Relaxed structures: FeCoPtNi

A uniaxial stress strained FeCoPtNi along [010]. Positive strain is tensile. Indices refer to the conventional cell of the ordered crystal (Pmmm). On the tetragonal axes of the simpler crystal in which Fe and Co aren't told apart, [010] is of the type <100>. The atoms and the rest of the lattice relaxed, so that the only stress is the imposed one.

FeCoPtNi (Pmmm), -1.5% uniaxial strain along [010], spin-polarized, relaxed in PBEsol (GPAW):
{"group": "Pmmm", "cell": {"a": 3.562, "b": 3.615, "c": 3.712}, "sites": [["Co", "1f", 0.5, 0.5, 0], ["Fe", "1a", 0, 0, 0], ["Ni", "1g", 0, 0.5, 0.5], ["Pt", "1d", 0.5, 0, 0.5]]}

FeCoPtNi (Pmmm), -0.75% uniaxial strain along [010], spin-polarized, relaxed in PBEsol (GPAW):
{"group": "Pmmm", "cell": {"a": 3.589, "b": 3.602, "c": 3.703}, "sites": [["Co", "1f", 0.5, 0.5, 0], ["Fe", "1a", 0, 0, 0], ["Ni", "1g", 0, 0.5, 0.5], ["Pt", "1d", 0.5, 0, 0.5]]}

FeCoPtNi (Pmmm), +0.75% uniaxial strain along [010], spin-polarized, relaxed in PBEsol (GPAW):
{"group": "Pmmm", "cell": {"a": 3.578, "b": 3.644, "c": 3.687}, "sites": [["Co", "1f", 0.5, 0.5, 0], ["Fe", "1a", 0, 0, 0], ["Ni", "1d", 0.5, 0, 0.5], ["Pt", "1g", 0, 0.5, 0.5]]}

FeCoPtNi (Pmmm), +1.5% uniaxial strain along [010], spin-polarized, relaxed in PBEsol (GPAW):
{"group": "Pmmm", "cell": {"a": 3.566, "b": 3.671, "c": 3.679}, "sites": [["Co", "1f", 0.5, 0.5, 0], ["Fe", "1a", 0, 0, 0], ["Ni", "1d", 0.5, 0, 0.5], ["Pt", "1g", 0, 0.5, 0.5]]}

FeCoPtNi (Pmmm), +1.5% uniaxial strain along [010], other dimensions held, spin-polarized, relaxed in PBEsol (GPAW):
{"group": "Pmmm", "cell": {"a": 3.59, "b": 3.671, "c": 3.695}, "sites": [["Co", "1f", 0.5, 0.5, 0], ["Fe", "1a", 0, 0, 0], ["Ni", "1d", 0.5, 0, 0.5], ["Pt", "1g", 0, 0.5, 0.5]]}
